Trigonal MgRuP2 from first principles

MgRuP2 was built from CdRuP2 (R3m; itself made from InP by substitution) by replacing Cd by Mg.

How was it computed?
We optimised the atoms and lattice with plane-wave PBEsol in GPAW, keeping the symmetry. For comparison we relaxed it with the machine-learned potential PET-MAD-S 1.6.

Computing times, on virtual CPUs of a shared server
Method | k-points | One run
PBEsol (GPAW) | 12×12×12 | 4 min on 4 CPUs
PET-MAD-S 1.6 | n/a | under 1 s on 1 CPU
One run is the wall time to compute the 4-atom cell from scratch, at fixed geometry with those k-points, plus any analysis of its bands, orbitals and charges, which differs between methods.

A machine-learned potential finds that this structure, once disturbed, distorts and gains at least 146 meV per atom. The density of states is a broadened average over interpolated bands, and can be 20% or more from the value at the Fermi level itself. The formation energy's elemental references include orthorhombic P. The Fermi velocity is from interpolated bands, which at times puts it 10 to 20% too low. A review of the runs doubts the density of states, as the average over energy may be far from the value at the Fermi level itself, and can even change the other way.

Where are the atoms?
The crystal is trigonal (R3m). Its primitive cell in JSON:
{"lattice_angstrom": [[1.887, 3.2684, 0.0], [-1.887, 3.2684, 0.0], [0.0, -2.1789, 6.5563]], "species": ["P", "P", "Ru", "Mg"], "fractional": [[0.8909, 0.8909, 0.6726], [0.3625, 0.3625, 0.0874], [0.0039, 0.0039, 0.0116], [0.4928, 0.4928, 0.4785]]}

What does the calculation predict?
Property | PBEsol | PET-MAD-S 1.6
Formation energy (eV/atom) | −0.063 | −0.217
Volume per atom (Å³) | 20.22 | 20.40
Density of states at E_F (states/eV per atom) | 0.81 | n/a
Mean Fermi velocity (10⁵ m/s) | 3.6 | n/a

It has no band gap in PBEsol, and the states at the Fermi level are mainly Ru d and P p. Local-orbital vdW-DF in the program SIESTA disagrees on the volume per atom, giving 21.96 Å³.

What is known of its stability?
At 0 K, PET-MAD-S 1.6 finds almost no stiffness against one strain.